Relaxed structures: TiAlO3

A uniaxial stress strained TiAlO3 along [010]. Positive strain is tensile. The atoms and the rest of the lattice relaxed, so that the only stress is the imposed one.

TiAlO3 (Pnma), -3% uniaxial strain along [010], spin-polarized, relaxed in r2SCAN (VASP):
{"group": "Pnma", "cell": {"a": 5.256, "b": 6.888, "c": 4.881}, "sites": [["Al", "4a", 0, 0, 0], ["O", "4c", 0.0529, 0.75, 0.1271], ["O", "8d", 0.1854, 0.5597, 0.6805], ["Ti", "4c", 0.0824, 0.25, 0.4807]]}

TiAlO3 (Pnma), -3% uniaxial strain along [010], spin-polarized, relaxed in PBEsol (VASP):
{"group": "Pnma", "cell": {"a": 5.202, "b": 7.012, "c": 4.849}, "sites": [["Al", "4a", 0, 0, 0], ["O", "4c", 0.056, 0.75, 0.1347], ["O", "8d", 0.1893, 0.5655, 0.6849], ["Ti", "4c", 0.0794, 0.25, 0.4751]]}

TiAlO3 (Pnma), -1.5% uniaxial strain along [010], spin-polarized, relaxed in r2SCAN (VASP):
{"group": "Pnma", "cell": {"a": 5.223, "b": 6.994, "c": 4.867}, "sites": [["Al", "4a", 0, 0, 0], ["O", "4c", 0.0532, 0.75, 0.1281], ["O", "8d", 0.187, 0.5612, 0.6822], ["Ti", "4c", 0.0811, 0.25, 0.478]]}

TiAlO3 (Pnma), -1.5% uniaxial strain along [010], spin-polarized, relaxed in PBEsol (VASP):
{"group": "Pnma", "cell": {"a": 5.174, "b": 7.12, "c": 4.832}, "sites": [["Al", "4a", 0, 0, 0], ["O", "4c", 0.0563, 0.75, 0.1367], ["O", "8d", 0.1924, 0.5678, 0.6881], ["Ti", "4c", 0.0782, 0.25, 0.4712]]}

TiAlO3 (Pnma), +1.5% uniaxial strain along [010], spin-polarized, relaxed in r2SCAN (VASP):
{"group": "Pnma", "cell": {"a": 5.167, "b": 7.207, "c": 4.84}, "sites": [["Al", "4a", 0, 0, 0], ["O", "4c", 0.0547, 0.75, 0.1312], ["O", "8d", 0.1908, 0.5645, 0.6862], ["Ti", "4c", 0.0783, 0.25, 0.4724]]}

TiAlO3 (Pnma), +1.5% uniaxial strain along [010], spin-polarized, relaxed in PBEsol (VASP):
{"group": "Pnma", "cell": {"a": 5.128, "b": 7.337, "c": 4.8}, "sites": [["Al", "4a", 0, 0, 0], ["O", "4c", 0.0577, 0.75, 0.14], ["O", "8d", 0.1974, 0.5714, 0.693], ["Ti", "4c", 0.0752, 0.25, 0.4661]]}

TiAlO3 (Pnma), +3% uniaxial strain along [010], spin-polarized, relaxed in r2SCAN (VASP):
{"group": "Pnma", "cell": {"a": 5.142, "b": 7.314, "c": 4.824}, "sites": [["Al", "4a", 0, 0, 0], ["O", "4c", 0.0556, 0.75, 0.133], ["O", "8d", 0.1929, 0.5662, 0.6883], ["Ti", "4c", 0.077, 0.25, 0.4696]]}

TiAlO3 (Pnma), +3% uniaxial strain along [010], spin-polarized, relaxed in PBEsol (VASP):
{"group": "Pnma", "cell": {"a": 5.11, "b": 7.445, "c": 4.784}, "sites": [["Al", "4a", 0, 0, 0], ["O", "4c", 0.0586, 0.75, 0.1416], ["O", "8d", 0.1996, 0.573, 0.6951], ["Ti", "4c", 0.0737, 0.25, 0.4642]]}

TiAlO3 (Pnma), +3% uniaxial strain along [010], other dimensions held, spin-polarized, relaxed in r2SCAN (VASP):
{"group": "Pnma", "cell": {"a": 5.194, "b": 7.314, "c": 4.854}, "sites": [["Al", "4a", 0, 0, 0], ["O", "4c", 0.0563, 0.75, 0.1327], ["O", "8d", 0.1923, 0.5659, 0.6884], ["Ti", "4c", 0.0774, 0.25, 0.4707]]}

TiAlO3 (Pnma), +3% uniaxial strain along [010], other dimensions held, spin-polarized, relaxed in PBEsol (VASP):
{"group": "Pnma", "cell": {"a": 5.149, "b": 7.445, "c": 4.816}, "sites": [["Al", "4a", 0, 0, 0], ["O", "4c", 0.0593, 0.75, 0.142], ["O", "8d", 0.2001, 0.5732, 0.6963], ["Ti", "4c", 0.0731, 0.25, 0.4648]]}
